Relaxed structures: IrRh5S8

One point defect at a time was put into IrRh5S8: Rh-on-S antisite (next to 1 Ir and 3 Rh); C interstitial. The perfect cell has 28 atoms. Its lattice was held, and the atoms relaxed.

IrRh5S8 (I-4m2), relaxed in r2SCAN:
{"group": "I-4m2", "cell": {"a": 6.929, "c": 9.799}, "sites": [["Ir", "2d", 0, 0.5, 0.75], ["Rh", "2a", 0, 0, 0], ["Rh", "8i", 0, 0.25, 0.375], ["S", "8i", 0, 0.2343, 0.6197], ["S", "8i", 0, 0.267, 0.1323]]}

IrRh5S8 (I-4m2), relaxed in PBEsol:
{"group": "I-4m2", "cell": {"a": 6.871, "c": 9.717}, "sites": [["Ir", "2d", 0, 0.5, 0.75], ["Rh", "2a", 0, 0, 0], ["Rh", "8i", 0, 0.2463, 0.3774], ["S", "8i", 0, 0.2353, 0.6194], ["S", "8i", 0, 0.2675, 0.133]]}

IrRh5S8 (I-4m2), relaxed in r2SCAN+D3(BJ):
{"group": "I-4m2", "cell": {"a": 6.899, "c": 9.757}, "sites": [["Ir", "2d", 0, 0.5, 0.75], ["Rh", "2a", 0, 0, 0], ["Rh", "8i", 0, 0.25, 0.375], ["S", "8i", 0, 0.2342, 0.6197], ["S", "8i", 0, 0.2665, 0.1323]]}

A neutral Rh-on-S antisite (next to 1 Ir and 3 Rh) in IrRh5S8 (I-4m2), 28-atom cell, relaxed in r2SCAN:
28
Lattice="0 -4.8994 -4.8994 0 4.8994 -4.8994 9.7988 0 0" pbc="T T T"
S 1.307 -1.323 -8.473
Rh 3.704 -1.266 -8.482
S 1.307 -3.573 -6.223
Rh 3.704 -3.582 -6.166
S 6.223 1.304 -6.2
Rh 1.213 -1.225 -6.124
S 3.574 -1.217 -6.116
Rh 8.566 1.244 -6.128
S 8.592 -1.131 -6.03
S 1.146 1.137 -6.043
Rh 0.062 -4.875 -4.875
Rh 4.92 0.04 -4.86
S 3.759 -3.807 -3.807
S 1.146 -1.144 -3.762
S 8.587 1.135 -3.764
S 6.064 3.741 -3.787
Rh 6.144 -3.679 -3.679
Rh 8.566 -1.228 -3.655
Rh 1.192 1.225 -3.674
S 8.502 -3.605 -3.605
S 6.223 -1.301 -3.596
S 3.557 1.299 -3.601
Ir 2.37 -2.571 -2.571
Ir 7.353 2.447 -2.453
S 8.558 -1.284 -1.284
Rh 6.183 -1.235 -1.235
S 6.064 1.112 -1.158
Rh 3.697 -1.137 -1.137

A neutral Rh-on-S antisite (next to 1 Ir and 3 Rh) in IrRh5S8 (I-4m2), 28-atom cell, relaxed in PBEsol:
28
Lattice="0 -4.8585 -4.8585 0 4.8585 -4.8585 9.7169 0 0" pbc="T T T"
Rh 3.655 -1.26 -8.373
Ir 7.297 -2.418 -7.277
S 6.162 1.303 -6.156
Rh 3.655 -3.514 -6.118
Rh 1.25 -1.233 -6.092
S 3.583 -1.192 -6.05
Rh 8.493 1.257 -6.081
S 8.564 -1.123 -5.982
S 1.119 1.107 -6.028
Rh 0.061 -4.825 -4.825
Rh 4.909 0.048 -4.81
S 3.709 -3.778 -3.778
S 1.119 -1.17 -3.752
S 8.522 1.128 -3.731
Rh 1.165 1.182 -3.676
S 5.992 3.704 -3.74
Rh 6.071 -3.647 -3.647
S 8.413 -3.581 -3.581
S 6.162 -1.297 -3.556
Rh 8.493 -1.222 -3.602
S 3.516 1.278 -3.58
S 1.288 3.517 -3.569
Ir 2.374 -2.522 -2.522
S 8.489 -1.259 -1.259
S 1.288 1.289 -1.341
Rh 6.152 -1.214 -1.214
S 5.992 1.119 -1.154
Rh 3.687 -1.11 -1.11

A neutral Rh-on-S antisite (next to 1 Ir and 3 Rh) in IrRh5S8 (I-4m2), 28-atom cell, relaxed in r2SCAN+D3(BJ):
28
Lattice="0 -4.8784 -4.8784 0 4.8784 -4.8784 9.7567 0 0" pbc="T T T"
Rh 3.69 -1.263 -8.44
S 6.196 1.295 -6.172
Rh 3.69 -3.561 -6.141
Rh 1.205 -1.22 -6.099
S 3.557 -1.208 -6.086
Rh 8.53 1.241 -6.101
S 8.553 -1.125 -6.003
S 1.142 1.132 -6.018
Rh 0.064 -4.852 -4.852
Rh 4.9 0.039 -4.839
S 3.742 -3.792 -3.792
S 6.041 3.725 -3.772
Rh 6.116 -3.663 -3.663
S 1.142 -1.14 -3.747
S 8.549 1.13 -3.748
Rh 1.185 1.219 -3.66
S 8.464 -3.592 -3.592
S 6.196 -1.294 -3.584
Rh 8.53 -1.223 -3.637
S 3.539 1.288 -3.591
S 1.304 3.562 -3.562
Ir 2.36 -2.561 -2.561
Ir 7.321 2.438 -2.44
S 8.523 -1.274 -1.274
S 1.304 1.317 -1.317
Rh 6.158 -1.23 -1.23
S 6.041 1.107 -1.153
Rh 3.676 -1.13 -1.13

A neutral C interstitial in IrRh5S8 (I-4m2), 28-atom cell, relaxed in r2SCAN:
29
Lattice="0 -4.8994 -4.8994 0 4.8994 -4.8994 9.7988 0 0" pbc="T T T"
S 3.804 1.126 -8.595
Rh 3.629 -1.17 -8.508
Rh 6.164 1.185 -8.537
S 8.543 1.3 -8.488
Ir 7.355 -2.469 -7.314
S 1.251 -3.51 -6.253
S 3.565 -1.363 -6.261
Rh 1.22 -1.145 -6.198
S 6.267 1.239 -6.172
S 1.222 1.272 -6.159
S 8.551 3.572 -6.2
S 8.634 -1.144 -6.059
Rh 8.623 1.242 -6.147
Rh 6.189 3.629 -6.09
Rh 3.675 -3.673 -6.028
S 3.852 3.747 -5.878
Rh 0 -4.852 -4.94
Rh 4.896 -0.199 -4.835
S 1.012 -1.07 -3.849
S 8.596 1.16 -3.764
Rh 1.154 1.309 -3.75
Rh 8.557 -1.241 -3.659
S 6.043 3.696 -3.715
C 3.599 -0.728 -3.585
S 1.258 3.621 -3.63
S 6.3 -1.402 -3.534
S 3.451 1.036 -3.437
Ir 2.635 -2.11 -2.648
S 6.068 1.1 -1.118

A neutral C interstitial in IrRh5S8 (I-4m2), 28-atom cell, relaxed in PBEsol:
29
Lattice="0 -4.8585 -4.8585 0 4.8585 -4.8585 9.7169 0 0" pbc="T T T"
S 3.76 1.103 -8.52
Rh 6.093 1.173 -8.467
Rh 3.575 -1.177 -8.424
S 8.453 1.281 -8.412
Ir 7.295 -2.452 -7.247
S 1.258 -3.477 -6.216
S 3.549 -1.359 -6.191
Rh 1.223 -1.118 -6.16
S 6.219 1.221 -6.117
Rh 8.568 1.236 -6.083
S 1.222 1.271 -6.123
S 8.475 3.547 -6.145
Rh 3.659 -3.644 -5.969
S 8.571 -1.131 -6
Rh 6.138 3.593 -6.047
S 3.814 3.719 -5.819
Rh 9.714 -4.789 -4.918
Rh 4.87 -0.172 -4.802
S 1.005 -1.05 -3.829
S 8.528 1.133 -3.726
Rh 1.151 1.314 -3.746
S 5.982 3.663 -3.686
Rh 8.481 -1.232 -3.624
S 1.235 3.607 -3.613
S 6.235 -1.396 -3.506
C 3.563 -0.727 -3.546
S 3.429 1.035 -3.402
Ir 2.598 -2.117 -2.613
S 6.028 1.073 -1.103

A neutral C interstitial in IrRh5S8 (I-4m2), 28-atom cell, relaxed in r2SCAN+D3(BJ):
29
Lattice="0 -4.8784 -4.8784 0 4.8784 -4.8784 9.7567 0 0" pbc="T T T"
S 3.784 1.116 -8.552
Rh 3.61 -1.174 -8.468
Rh 6.134 1.178 -8.5
S 8.506 1.293 -8.453
Ir 7.323 -2.461 -7.28
S 1.247 -3.493 -6.229
S 3.555 -1.356 -6.229
Rh 1.218 -1.135 -6.174
S 8.515 3.559 -6.173
S 6.24 1.231 -6.143
Rh 8.589 1.238 -6.12
S 1.223 1.272 -6.139
Rh 6.161 3.611 -6.064
Rh 3.659 -3.658 -5.998
S 8.598 -1.139 -6.034
S 3.832 3.725 -5.849
Rh 0 -4.827 -4.925
Rh 4.881 -0.187 -4.819
S 1.007 -1.067 -3.833
S 8.56 1.155 -3.748
Rh 1.151 1.308 -3.739
S 6.015 3.676 -3.697
Rh 8.519 -1.235 -3.644
C 3.585 -0.722 -3.569
S 1.248 3.61 -3.619
S 6.269 -1.395 -3.521
S 3.443 1.038 -3.424
Ir 2.617 -2.107 -2.632
S 6.042 1.093 -1.112
